Computed properties of La3Pt3As4 (I-43d)

This crystal was modelled from La3Pt3Bi4 (I-43d) by replacing Bi by As.

The geometry is from r2SCAN (our DFT code, 500 eV cutoff) under symmetry constraints. Values from PBEsol (VASP) and the machine-learned potential PET-MAD-S 1.6 follow a separate relaxation.

Computing times, on virtual CPUs of a shared Intel Xeon (Granite Rapids) server
Method | k-points | One run
r2SCAN (our DFT code) | 5×5×5 | 5 min on 2 CPUs
r2SCAN (VASP) | 5×5×5 | not given
PBEsol (VASP) | 5×5×5 | not given
PET-MAD-S 1.6 | n/a | under 1 s on 1 CPU
One run is the wall time to compute the 20-atom cell from scratch, at fixed geometry with those k-points, plus any analysis of its bands, orbitals and charges, which differs between methods.

The density of states is a broadened average over interpolated bands, and can be 20% or more from the value at the Fermi level itself. The k-mesh alone can make changes of about 3% in the density of states, so its trend here is hardly resolved.

The crystal is cubic (I-43d). Its primitive cell in extended XYZ format, in Å:
20
Lattice="-4.8347 4.8347 4.8347 4.8347 -4.8347 4.8347 4.8347 4.8347 -4.8347" pbc="T T T"
La 0 2.417 3.626
La 0 7.252 1.209
La 2.417 3.626 0
La 7.252 1.209 0
La 3.626 0 2.417
La 1.209 0 7.252
Pt 4.835 -2.417 3.626
Pt 4.835 2.417 1.209
Pt -2.417 3.626 4.835
Pt 2.417 1.209 4.835
Pt 3.626 4.835 -2.417
Pt 1.209 4.835 2.417
As 0.78 0.78 0.78
As 0.78 -0.78 4.055
As 4.055 0.78 -0.78
As 3.197 3.197 3.197
As -0.78 4.055 0.78
As -1.638 1.638 6.473
As 1.638 6.473 -1.638
As 6.473 -1.638 1.638

Property | Method and value
Formation energy (eV/atom) | r2SCAN gives −1.166, PBEsol gives −1.041, PET-MAD-S 1.6 gives −1.248
Volume per atom (Å³) | r2SCAN gives 22.60, PBEsol gives 21.82, PET-MAD-S 1.6 gives 22.15
Bulk modulus (GPa) | PET-MAD-S 1.6 gives 92
Density of states within 0.4 eV of E_F (states/eV per atom) | r2SCAN gives 0.77, PBEsol gives 0.79

It has no band gap in r2SCAN, and the states at the Fermi level are mainly As p and Pt d.

At 0 K, PET-MAD-S 1.6 finds no imaginary vibration at the zone centre.